Relaxed structures: Zn4Se3S

In Zn4Se3S, a fraction x of the Se atoms was replaced by Te. Every composition used one cell of 8 atoms with 3 of these sites, and the atoms and the lattice relaxed.

Zn4Se3S (P-43m), relaxed in PBEsol+D3(BJ) (Quantum ESPRESSO):
{"group": "P-43m", "cell": {"a": 5.503}, "sites": [["S", "1a", 0, 0, 0], ["Se", "3c", 0, 0.5, 0.5], ["Zn", "4e", 0.2431, 0.2431, 0.7569]]}

Zn4Se3S (P-43m), relaxed in PBE (CP2K):
{"group": "P-43m", "cell": {"a": 5.679}, "sites": [["S", "1a", 0, 0, 0], ["Se", "3c", 0, 0.5, 0.5], ["Zn", "4e", 0.2431, 0.2431, 0.7569]]}

Zn4TeSe2S (P-42m), relaxed in PBEsol+D3(BJ) (Quantum ESPRESSO):
{"group": "P-42m", "cell": {"a": 5.612, "c": 5.62}, "sites": [["S", "1d", 0.5, 0.5, 0], ["Se", "2f", 0, 0.5, 0.5], ["Te", "1a", 0, 0, 0], ["Zn", "4n", 0.2665, 0.2665, 0.2524]]}

Zn4Te2SeS (P-42m), relaxed in PBE (CP2K):
{"group": "P-42m", "cell": {"a": 5.919, "c": 5.889}, "sites": [["S", "1d", 0.5, 0.5, 0], ["Se", "1a", 0, 0, 0], ["Te", "2f", 0, 0.5, 0.5], ["Zn", "4n", 0.2566, 0.2566, 0.2241]]}
